Computed properties of SnSi9 (I-4)

The starting structure is that of Si (Fd-3m), with 1/10 of the Si replaced by Sn in one ordered arrangement.

How was it computed?
PBE: plane-wave DFT (VASP), gave the structure
HSE06@PBE: hybrid DFT (GPAW), at the PBE geometry
PET-OMat-S: machine-learned potential, relaxed for itself

Computing times, on virtual CPUs of a shared server
Method | k-points | One run
PBE (VASP) | 5×5×5 | not given
GLLB-SC (GPAW) | 5×5×5 | 82 s on 2 CPUs
HSE06@PBE (GPAW) | 3×3×3 | 50 s on 2 CPUs
PET-OMat-S | n/a | under 1 s on 1 CPU
One run is the wall time to compute the 10-atom cell from scratch, at fixed geometry with those k-points, plus any analysis of its bands, orbitals and charges, which differs between methods.

The HSE06@PBE k-mesh misses a band edge, which was reached by a step of 0.13 eV along the PBE bands.

Where are the atoms?
The crystal is tetragonal (I-4). Its primitive cell in POSCAR format:
SnSi9
1.0
-4.4061 4.4061 2.791
4.4061 -4.4061 2.791
4.4061 4.4061 -2.791
Si Sn
9 1
Direct
0.9848 0.665 0.1054
0.3038 0.0989 0.4049
0.5596 0.8794 0.8946
0.9011 0.306 0.2049
0.1206 0.0152 0.6802
0.75 0.25 0.5
0.1011 0.6962 0.7951
0.335 0.4404 0.3198
0.694 0.8989 0.5951
0.5 0.5 0

What does the calculation predict?
Property | Method and value
Band gap (eV) | PBE gives 0.62, HSE06@PBE gives 1.15
Formation energy (eV/atom) | PBE gives 0.045, PET-OMat-S gives 0.044
Volume per atom (Å³) | PBE gives 21.67, PET-OMat-S gives 21.63
Mean static permittivity | PBE gives 14.1
Bulk modulus (GPa) | PBE gives 81, PET-OMat-S gives 80

In PBE the gap is indirect; the valence edge is mainly Si p; the conduction edge is mainly Si p and Si s.

What is known of its stability?
At 0 K, PBE finds no imaginary vibration at the zone centre. In PBE it is unstable against its elements.